Relaxed structures: TaCu2Al

One point defect at a time was put into TaCu2Al: Al vacancy; Al-on-Cu antisite. The perfect cell has 32 atoms. Its lattice was held, and the atoms relaxed.

A neutral Al vacancy in TaCu2Al (P4/mmm), 32-atom cell, relaxed in r2SCAN:
{"group": "I4/mmm", "cell": {"a": 8.108, "c": 13.382}, "sites": [["Al", "2b", 0, 0, 0.5], ["Al", "4c", 0, 0.5, 0], ["Al", "8h", 0.2473, 0.2473, 0], ["Cu", "16n", 0, 0.2408, 0.1107], ["Cu", "16n", 0, 0.2516, 0.389], ["Ta", "4d", 0, 0.5, 0.25], ["Ta", "4e", 0, 0, 0.2549], ["Ta", "8f", 0.25, 0.25, 0.25]]}

A neutral Al vacancy in TaCu2Al (P4/mmm), 32-atom cell, relaxed in PBEsol:
{"group": "I4/mmm", "cell": {"a": 8.073, "c": 13.362}, "sites": [["Al", "2b", 0, 0, 0.5], ["Al", "4c", 0, 0.5, 0], ["Al", "8h", 0.2465, 0.2465, 0], ["Cu", "16n", 0, 0.2402, 0.1116], ["Cu", "16n", 0, 0.2518, 0.3884], ["Ta", "4d", 0, 0.5, 0.25], ["Ta", "4e", 0, 0, 0.2549], ["Ta", "8f", 0.25, 0.25, 0.25]]}

A neutral Al-on-Cu antisite in TaCu2Al (P4/mmm), 32-atom cell, relaxed in r2SCAN:
{"group": "I4mm", "cell": {"a": 8.108, "c": 13.382}, "sites": [["Al", "2a", 0, 0, 0.117], ["Al", "8d", 0, 0.2492, 0.5017], ["Al", "8d", 0, 0.2566, 0.9946], ["Cu", "2a", 0, 0, 0.3903], ["Cu", "2a", 0, 0, 0.6124], ["Cu", "2a", 0, 0, 0.8908], ["Cu", "4b", 0, 0.5, 0.1119], ["Cu", "4b", 0, 0.5, 0.3872], ["Cu", "8c", 0.2457, 0.2457, 0.1107], ["Cu", "8c", 0.2488, 0.2488, 0.3888], ["Ta", "8d", 0, 0.2493, 0.7495], ["Ta", "8d", 0, 0.2521, 0.2524]]}

A neutral Al-on-Cu antisite in TaCu2Al (P4/mmm), 32-atom cell, relaxed in PBEsol:
{"group": "I4mm", "cell": {"a": 8.073, "c": 13.362}, "sites": [["Al", "2a", 0, 0, 0.1179], ["Al", "8d", 0, 0.2492, 0.5018], ["Al", "8d", 0, 0.2565, 0.9945], ["Cu", "2a", 0, 0, 0.3896], ["Cu", "2a", 0, 0, 0.613], ["Cu", "2a", 0, 0, 0.8898], ["Cu", "4b", 0, 0.5, 0.1126], ["Cu", "4b", 0, 0.5, 0.3866], ["Cu", "8c", 0.2458, 0.2458, 0.1114], ["Cu", "8c", 0.2488, 0.2488, 0.3881], ["Ta", "8d", 0, 0.2493, 0.7496], ["Ta", "8d", 0, 0.2523, 0.2525]]}
